Relaxed structures: Ge3Si5

One point defect at a time was put into Ge3Si5: Si vacancy (site 3 of 5); Si vacancy (site 4 of 5); Ge vacancy (site 2 of 3). The perfect cell has 32 atoms. Its lattice was held, and the atoms relaxed.

Ge3Si5 (P3m1), relaxed in PBEsol (GPAW):
{"group": "P3m1", "cell": {"a": 3.893, "c": 12.85}, "sites": [["Ge", "1a", 0, 0, 0.4702], ["Ge", "1a", 0, 0, 0.9667], ["Ge", "1c", "2/3", "1/3", 0.2185], ["Si", "1a", 0, 0, 0.2823], ["Si", "1a", 0, 0, 0.7783], ["Si", "1c", "2/3", "1/3", 0.0306], ["Si", "1c", "2/3", "1/3", 0.5345], ["Si", "1c", "2/3", "1/3", 0.7188]]}

A neutral Si vacancy (site 3 of 5) in Ge3Si5 (P3m1), 32-atom cell, relaxed in PBEsol (GPAW):
{"group": "P3m1", "cell": {"a": 7.786, "c": 12.85}, "sites": [["Ge", "1a", 0, 0, 0.2207], ["Ge", "1c", "2/3", "1/3", 0.4685], ["Ge", "1c", "2/3", "1/3", 0.9684], ["Ge", "3d", 0.0022, 0.5011, 0.2191], ["Ge", "3d", 0.1636, 0.3273, 0.477], ["Ge", "3d", 0.1651, 0.3302, 0.9639], ["Si", "1a", 0, 0, 0.0318], ["Si", "1a", 0, 0, 0.6962], ["Si", "1c", "2/3", "1/3", 0.2802], ["Si", "1c", "2/3", "1/3", 0.78], ["Si", "3d", 0.0016, 0.5008, 0.0291], ["Si", "3d", 0.1624, 0.3248, 0.7726], ["Si", "3d", 0.1668, 0.3336, 0.2874], ["Si", "3d", 0.5003, 0.0007, 0.7204], ["Si", "3d", 0.5015, 0.0031, 0.537]]}

A neutral Si vacancy (site 4 of 5) in Ge3Si5 (P3m1), 32-atom cell, relaxed in PBEsol (GPAW):
{"group": "P3m1", "cell": {"a": 7.786, "c": 12.85}, "sites": [["Ge", "1a", 0, 0, 0.485], ["Ge", "1a", 0, 0, 0.9275], ["Ge", "1b", "1/3", "2/3", 0.2184], ["Ge", "3d", 0.0015, 0.5007, 0.4649], ["Ge", "3d", 0.3266, 0.1633, 0.2181], ["Ge", "3d", 0.5033, 0.0065, 0.9797], ["Si", "1a", 0, 0, 0.2933], ["Si", "1b", "1/3", "2/3", 0.0319], ["Si", "1b", "1/3", "2/3", 0.5314], ["Si", "1b", "1/3", "2/3", 0.7151], ["Si", "3d", 0.0156, 0.5078, 0.7931], ["Si", "3d", 0.3069, 0.1535, 0.029], ["Si", "3d", 0.3437, 0.1719, 0.5339], ["Si", "3d", 0.4343, 0.2172, 0.7096], ["Si", "3d", 0.5007, 0.0013, 0.278]]}

A neutral Ge vacancy (site 2 of 3) in Ge3Si5 (P3m1), 32-atom cell, relaxed in PBEsol (GPAW):
{"group": "P3m1", "cell": {"a": 7.786, "c": 12.85}, "sites": [["Ge", "1a", 0, 0, 0.9645], ["Ge", "1b", "1/3", "2/3", 0.2162], ["Ge", "3d", 0.0011, 0.5005, 0.4688], ["Ge", "3d", 0.3199, 0.16, 0.2273], ["Ge", "3d", 0.5015, 0.003, 0.9676], ["Si", "1a", 0, 0, 0.3223], ["Si", "1a", 0, 0, 0.7754], ["Si", "1b", "1/3", "2/3", 0.028], ["Si", "1b", "1/3", "2/3", 0.5352], ["Si", "1b", "1/3", "2/3", 0.7203], ["Si", "3d", 0.0009, 0.5005, 0.2813], ["Si", "3d", 0.315, 0.1575, 0.5231], ["Si", "3d", 0.3286, 0.1643, 0.035], ["Si", "3d", 0.3313, 0.1656, 0.7106], ["Si", "3d", 0.5017, 0.0033, 0.7755]]}
